Relaxed structures: NaCa2AgBr6

In NaCa2AgBr6, a fraction x of the Ca atoms was replaced by Ba. Every composition used one cell of 10 atoms with 2 of these sites, and the atoms and the lattice relaxed.

NaCa2AgBr6 (R3), relaxed in LDA (Quantum ESPRESSO):
{"group": "R3", "cell": {"a": 7.062, "c": 19.311}, "sites": [["Ag", "3a", 0, 0, 0.4954], ["Br", "9b", 0.0046, 0.6927, 0.3993], ["Br", "9b", 0.019, 0.3481, 0.5649], ["Ca", "3a", 0, 0, 0.3051], ["Ca", "3a", 0, 0, 0.8059], ["Na", "3a", 0, 0, 0.9972]]}

NaBaCaAgBr6 (R3), relaxed in PBEsol (our DFT code):
{"group": "R3", "cell": {"a": 7.39, "c": 20.039}, "sites": [["Ag", "3a", 0, 0, 0.5002], ["Ba", "3a", 0, 0, 0.7932], ["Br", "9b", 0.0133, 0.3367, 0.5688], ["Br", "9b", 0.069, 0.7141, 0.0671], ["Ca", "3a", 0, 0, 0.3042], ["Na", "3a", 0, 0, 0.991]]}

NaBaCaAgBr6 (R3), relaxed in LDA (Quantum ESPRESSO):
{"group": "R3", "cell": {"a": 7.248, "c": 19.632}, "sites": [["Ag", "3a", 0, 0, 0.4997], ["Ba", "3a", 0, 0, 0.2099], ["Br", "9b", 0.0028, 0.3472, 0.7642], ["Br", "9b", 0.0152, 0.6064, 0.265], ["Ca", "3a", 0, 0, 0.6952], ["Na", "3a", 0, 0, 0.0116]]}

NaBaCaAgBr6 (R3), relaxed in rev-vdW-DF2 (CP2K):
{"group": "R3", "cell": {"a": 7.605, "c": 19.825}, "sites": [["Ag", "3a", 0, 0, 0.5072], ["Ba", "3a", 0, 0, 0.7857], ["Br", "9b", 0.0181, 0.346, 0.5688], ["Br", "9b", 0.0741, 0.7151, 0.0664], ["Ca", "3a", 0, 0, 0.3002], ["Na", "3a", 0, 0, 0.9977]]}

NaBa2AgBr6 (R3), relaxed in rev-vdW-DF2 (CP2K) (doubtful: it relaxed to a cell whose proportions differ from the given one's by over 8%):
{"group": "R3", "cell": {"a": 8.0, "c": 18.221}, "sites": [["Ag", "3a", 0, 0, 0.5084], ["Ba", "3a", 0, 0, 0.2735], ["Ba", "3a", 0, 0, 0.7683], ["Br", "9b", 0.0721, 0.3512, 0.5723], ["Br", "9b", 0.0731, 0.7218, 0.0743], ["Na", "3a", 0, 0, 0.0059]]}
